Relaxed structures: Cu2GaAlSe4

In Cu2GaAlSe4, one Al atom in 5 was replaced by Zn, Cd or Sn. All runs used one cell of 40 atoms, in which the atoms and the lattice relaxed.

Cu2GaAlSe4 (I-42m), relaxed in PBEsol:
{"group": "I-42m", "cell": {"a": 5.531, "c": 11.173}, "sites": [["Al", "2b", 0, 0, 0.5], ["Cu", "4d", 0, 0.5, 0.25], ["Ga", "2a", 0, 0, 0], ["Se", "8i", 0.2484, 0.2484, 0.6294]]}

Cu2GaAlSe4 (I-42m), relaxed in r2SCAN+D3(BJ)-ATM:
{"group": "I-42m", "cell": {"a": 5.52, "c": 11.247}, "sites": [["Al", "2b", 0, 0, 0.5], ["Cu", "4d", 0, 0.5, 0.25], ["Ga", "2a", 0, 0, 0], ["Se", "8i", 0.2481, 0.2481, 0.6273]]}

Cu2GaAlSe4 (I-42m), relaxed in CAM-B3LYP:
{"group": "I-42m", "cell": {"a": 5.559, "c": 11.49}, "sites": [["Al", "2b", 0, 0, 0.5], ["Cu", "4d", 0, 0.5, 0.25], ["Ga", "2a", 0, 0, 0], ["Se", "8i", 0.2482, 0.2482, 0.6234]]}

Cu2GaAlSe4 (I-42m), relaxed in HSE06:
{"group": "I-42m", "cell": {"a": 5.549, "c": 11.428}, "sites": [["Al", "2b", 0, 0, 0.5], ["Cu", "4d", 0, 0.5, 0.25], ["Ga", "2a", 0, 0, 0], ["Se", "8i", 0.2481, 0.2481, 0.6251]]}

Zn substituting for Al in Cu2GaAlSe4 (I-42m), 1 in 5, relaxed in r2SCAN:
{"group": "I-4", "cell": {"a": 12.393, "c": 11.298}, "sites": [["Al", "8g", 0.1011, 0.7002, 0.0006], ["Cu", "2c", 0, 0.5, 0.25], ["Cu", "2d", 0, 0.5, 0.75], ["Cu", "8g", 0.0988, 0.2013, 0.7497], ["Cu", "8g", 0.1019, 0.1996, 0.2496], ["Ga", "2a", 0, 0, 0], ["Ga", "8g", 0.0984, 0.7018, 0.5034], ["Se", "8g", 0.0477, 0.3498, 0.8738], ["Se", "8g", 0.0502, 0.8494, 0.6296], ["Se", "8g", 0.0505, 0.8491, 0.128], ["Se", "8g", 0.0509, 0.3499, 0.3724], ["Se", "8g", 0.2494, 0.2494, 0.6259], ["Zn", "2b", 0, 0, 0.5]]}

Zn substituting for Al in Cu2GaAlSe4 (I-42m), 1 in 5, relaxed in PBEsol:
{"group": "I-4", "cell": {"a": 12.36, "c": 11.179}, "sites": [["Al", "8g", 0.101, 0.7001, 0.0006], ["Cu", "2c", 0, 0.5, 0.25], ["Cu", "2d", 0, 0.5, 0.75], ["Cu", "8g", 0.0988, 0.2011, 0.7499], ["Cu", "8g", 0.1018, 0.1996, 0.2494], ["Ga", "2a", 0, 0, 0], ["Ga", "8g", 0.0983, 0.702, 0.5034], ["Se", "8g", 0.0481, 0.35, 0.8716], ["Se", "8g", 0.0499, 0.8503, 0.6312], ["Se", "8g", 0.0504, 0.8492, 0.1302], ["Se", "8g", 0.0508, 0.3498, 0.3701], ["Se", "8g", 0.2492, 0.7508, 0.3718], ["Zn", "2b", 0, 0, 0.5]]}

Zn substituting for Al in Cu2GaAlSe4 (I-42m), 1 in 5, relaxed in r2SCAN+D3(BJ)-ATM:
{"group": "I-4", "cell": {"a": 12.344, "c": 11.25}, "sites": [["Al", "8g", 0.1011, 0.7002, 0.0006], ["Cu", "2c", 0, 0.5, 0.25], ["Cu", "2d", 0, 0.5, 0.75], ["Cu", "8g", 0.0989, 0.2013, 0.7497], ["Cu", "8g", 0.1018, 0.1996, 0.2495], ["Ga", "2a", 0, 0, 0], ["Ga", "8g", 0.0984, 0.7018, 0.5034], ["Se", "8g", 0.0477, 0.3499, 0.8737], ["Se", "8g", 0.0502, 0.8495, 0.6297], ["Se", "8g", 0.0505, 0.8491, 0.1281], ["Se", "8g", 0.0509, 0.3499, 0.3722], ["Se", "8g", 0.2494, 0.7506, 0.3739], ["Zn", "2b", 0, 0, 0.5]]}

Cd substituting for Al in Cu2GaAlSe4 (I-42m), 1 in 5, relaxed in r2SCAN:
{"group": "I-4", "cell": {"a": 12.458, "c": 11.319}, "sites": [["Al", "8g", 0.103, 0.7008, 0.0016], ["Cd", "2b", 0, 0, 0.5], ["Cu", "2c", 0, 0.5, 0.25], ["Cu", "2d", 0, 0.5, 0.75], ["Cu", "8g", 0.1008, 0.2031, 0.7521], ["Cu", "8g", 0.1023, 0.2021, 0.2466], ["Ga", "2a", 0, 0, 0], ["Ga", "8g", 0.0976, 0.6983, 0.5044], ["Se", "8g", 0.0447, 0.3501, 0.875], ["Se", "8g", 0.0507, 0.8494, 0.1281], ["Se", "8g", 0.0513, 0.3498, 0.3718], ["Se", "8g", 0.0533, 0.8397, 0.638], ["Se", "8g", 0.2471, 0.751, 0.3761]]}

Cd substituting for Al in Cu2GaAlSe4 (I-42m), 1 in 5, relaxed in PBEsol:
{"group": "I-4", "cell": {"a": 12.426, "c": 11.189}, "sites": [["Al", "8g", 0.1029, 0.7008, 0.0016], ["Cd", "2b", 0, 0, 0.5], ["Cu", "2c", 0, 0.5, 0.25], ["Cu", "2d", 0, 0.5, 0.75], ["Cu", "8g", 0.1008, 0.2029, 0.7525], ["Cu", "8g", 0.1022, 0.2021, 0.2463], ["Ga", "2a", 0, 0, 0], ["Ga", "8g", 0.0974, 0.6988, 0.5043], ["Se", "8g", 0.0453, 0.3503, 0.8728], ["Se", "8g", 0.0505, 0.8495, 0.1303], ["Se", "8g", 0.0512, 0.3497, 0.3694], ["Se", "8g", 0.053, 0.841, 0.6396], ["Se", "8g", 0.2469, 0.7511, 0.3737]]}

Cd substituting for Al in Cu2GaAlSe4 (I-42m), 1 in 5, relaxed in r2SCAN+D3(BJ)-ATM:
{"group": "I-4", "cell": {"a": 12.408, "c": 11.27}, "sites": [["Al", "8g", 0.1031, 0.7008, 0.0016], ["Cd", "2b", 0, 0, 0.5], ["Cu", "2c", 0, 0.5, 0.25], ["Cu", "2d", 0, 0.5, 0.75], ["Cu", "8g", 0.101, 0.2032, 0.7522], ["Cu", "8g", 0.1021, 0.2022, 0.2464], ["Ga", "2a", 0, 0, 0], ["Ga", "8g", 0.0975, 0.6983, 0.5044], ["Se", "8g", 0.0447, 0.3501, 0.8749], ["Se", "8g", 0.0507, 0.8494, 0.1282], ["Se", "8g", 0.0513, 0.3498, 0.3716], ["Se", "8g", 0.0533, 0.8398, 0.6382], ["Se", "8g", 0.247, 0.7509, 0.376]]}

Cd substituting for Al in Cu2GaAlSe4 (I-42m), 1 in 5, relaxed in HSE06:
{"group": "I-4", "cell": {"a": 12.482, "c": 11.43}, "sites": [["Al", "8g", 0.1031, 0.701, 0.0016], ["Cd", "2b", 0, 0, 0.5], ["Cu", "2c", 0, 0.5, 0.25], ["Cu", "2d", 0, 0.5, 0.75], ["Cu", "8g", 0.1008, 0.203, 0.7517], ["Cu", "8g", 0.1023, 0.202, 0.2472], ["Ga", "2a", 0, 0, 0], ["Ga", "8g", 0.098, 0.6974, 0.5044], ["Se", "8g", 0.0441, 0.3498, 0.8766], ["Se", "8g", 0.0507, 0.8495, 0.1262], ["Se", "8g", 0.0513, 0.3499, 0.3738], ["Se", "8g", 0.0534, 0.839, 0.6358], ["Se", "8g", 0.2472, 0.7507, 0.3777]]}

Sn substituting for Al in Cu2GaAlSe4 (I-42m), 1 in 5, spin-polarized, relaxed in r2SCAN:
{"group": "I-4", "cell": {"a": 12.511, "c": 11.315}, "sites": [["Al", "8g", 0.1036, 0.7014, 0.0015], ["Cu", "2c", 0, 0.5, 0.25], ["Cu", "2d", 0, 0.5, 0.75], ["Cu", "8g", 0.1012, 0.2033, 0.2458], ["Cu", "8g", 0.1021, 0.2026, 0.7531], ["Ga", "2a", 0, 0, 0], ["Ga", "8g", 0.0984, 0.6938, 0.5023], ["Se", "8g", 0.0433, 0.3497, 0.8746], ["Se", "8g", 0.0506, 0.8494, 0.1275], ["Se", "8g", 0.052, 0.3503, 0.372], ["Se", "8g", 0.0553, 0.834, 0.6421], ["Se", "8g", 0.2467, 0.7506, 0.3762], ["Sn", "2b", 0, 0, 0.5]]}

Sn substituting for Al in Cu2GaAlSe4 (I-42m), 1 in 5, spin-polarized, relaxed in PBEsol:
{"group": "I-4", "cell": {"a": 12.487, "c": 11.182}, "sites": [["Al", "8g", 0.1032, 0.7013, 0.0011], ["Cu", "2c", 0, 0.5, 0.25], ["Cu", "2d", 0, 0.5, 0.75], ["Cu", "8g", 0.1009, 0.203, 0.2461], ["Cu", "8g", 0.1023, 0.202, 0.7531], ["Ga", "2a", 0, 0, 0], ["Ga", "8g", 0.0983, 0.6942, 0.5018], ["Se", "8g", 0.0442, 0.3496, 0.8718], ["Se", "8g", 0.0504, 0.8493, 0.1295], ["Se", "8g", 0.0521, 0.3506, 0.3697], ["Se", "8g", 0.0547, 0.8354, 0.6433], ["Se", "8g", 0.2469, 0.7505, 0.3735], ["Sn", "2b", 0, 0, 0.5]]}

Sn substituting for Al in Cu2GaAlSe4 (I-42m), 1 in 5, spin-polarized, relaxed in r2SCAN+D3(BJ)-ATM:
{"group": "I-4", "cell": {"a": 12.463, "c": 11.264}, "sites": [["Al", "8g", 0.1036, 0.7014, 0.0015], ["Cu", "2c", 0, 0.5, 0.25], ["Cu", "2d", 0, 0.5, 0.75], ["Cu", "8g", 0.1011, 0.2032, 0.2458], ["Cu", "8g", 0.1022, 0.2025, 0.7532], ["Ga", "2a", 0, 0, 0], ["Ga", "8g", 0.0983, 0.6938, 0.5021], ["Se", "8g", 0.0434, 0.3497, 0.8744], ["Se", "8g", 0.0506, 0.8494, 0.1276], ["Se", "8g", 0.052, 0.3504, 0.3717], ["Se", "8g", 0.0552, 0.8342, 0.6421], ["Se", "8g", 0.2467, 0.7506, 0.3759], ["Sn", "2b", 0, 0, 0.5]]}
